Relaxed structures: Ge3Si3N8

In Ge3Si3N8, one N atom in 16 (next to 3 Ge) was replaced by C or S. All runs used one cell of 28 atoms, in which the atoms and the lattice relaxed.

C substituting for N (next to 3 Ge) in Ge3Si3N8 (P-6), 1 in 16, spin-polarized, relaxed in PBEsol (Quantum ESPRESSO):
{"group": "P-6", "cell": {"a": 7.887, "c": 5.971}, "sites": [["C", "1d", "1/3", "2/3", 0.5], ["Ge", "3j", 0.1692, 0.772, 0], ["Ge", "3k", 0.1669, 0.7749, 0.5], ["N", "1c", "1/3", "2/3", 0], ["N", "2i", "2/3", "1/3", 0.2493], ["N", "3j", 0.3485, 0.0388, 0], ["N", "3k", 0.3444, 0.0434, 0.5], ["N", "6l", 0.0151, 0.7052, 0.248], ["Si", "6l", 0.4143, 0.1754, 0.2496]]}

S substituting for N (next to 3 Ge) in Ge3Si3N8 (P-6), 1 in 16, relaxed in PBEsol (Quantum ESPRESSO):
{"group": "P-6", "cell": {"a": 7.985, "c": 6.05}, "sites": [["Ge", "3j", 0.1706, 0.7686, 0], ["Ge", "3k", 0.1411, 0.7982, 0.5], ["N", "1c", "1/3", "2/3", 0], ["N", "2i", "2/3", "1/3", 0.2453], ["N", "3j", 0.3546, 0.0338, 0], ["N", "3k", 0.3493, 0.0527, 0.5], ["N", "6l", 0.0093, 0.7097, 0.2392], ["S", "1d", "1/3", "2/3", 0.5], ["Si", "6l", 0.4173, 0.1752, 0.2434]]}
